Crystal record: InAlGaP2As (C2)

InAlGaP2As was modelled from InAl2P2Sb (Imm2; itself made from AlP by substitution) by replacing Sb by As, then replacing 50% of the Al by Ga in an ordered pattern.

The geometry is from HSE06 (our DFT code, 420 eV cutoff) under symmetry constraints. Values from r2SCAN (our DFT code) and r2SCAN+SOC (our DFT code) follow a separate relaxation.

Computing times, on virtual CPUs of a shared AMD EPYC server
Method | k-points | One run
HSE06 (our DFT code) | 3×3×3 | 73 s on 2 CPUs
r2SCAN (our DFT code) | 5×5×5 | 2.5 min on 1 CPU
r2SCAN+SOC (our DFT code) | 5×5×5 | 3.5 min on 2 CPUs
r2SCANh (our DFT code) | 3×3×3 | 1.9 min on 2 CPUs
One run is the wall time to compute the 12-atom cell from scratch, at fixed geometry with those k-points, plus any analysis of its bands, orbitals and charges, which differs between methods. Semilocal runs correct the energies, forces and stresses of HSE06 (our DFT code) and r2SCANh (our DFT code) for a coarse k-mesh, and a single run's time leaves them out.

The formation energy's elemental references include orthorhombic P. The HSE06 k-mesh is coarse, which can put its gap about 0.05 eV off.

data_InAlGaP2As
_symmetry_space_group_name_H-M 'C2'
_symmetry_Int_Tables_number 5
_cell_length_a 5.668
_cell_length_b 17.11
_cell_length_c 5.67
_cell_angle_alpha 90
_cell_angle_beta 90.22
_cell_angle_gamma 90
loop_
_atom_site_label
_atom_site_fract_x
_atom_site_fract_y
_atom_site_fract_z
Ga1 0 0.9959 0
Al1 0 0.496 0.5
Ga2 0 0.8408 0.5
Al2 0 0.3413 0
P1 0.2505 0.0725 0.2501
P2 0.2497 0.4187 0.2502
In1 0 0.6628 0
In2 0 0.1626 0.5
As1 0.2491 0.2591 0.7505

Property | HSE06 | r2SCAN | r2SCAN+SOC
Band gap (eV) | 1.99 | 1.67 | 1.65
Formation energy (eV/atom) | −0.491 | −0.507 | −0.508
Volume per atom (Å³) | 22.91 | 22.87 | 22.86
Bulk modulus (GPa) | 77 | 77 | n/a

In HSE06 the gap is direct in this ordered cell. SOGGA in the program VASP disagrees on the formation energy, giving −0.290 eV/atom. Local-orbital LDA in the program CP2K disagrees on the band gap, giving 0.94 eV.

At 0 K, PBEsol in our DFT code finds no imaginary vibration at the zone centre.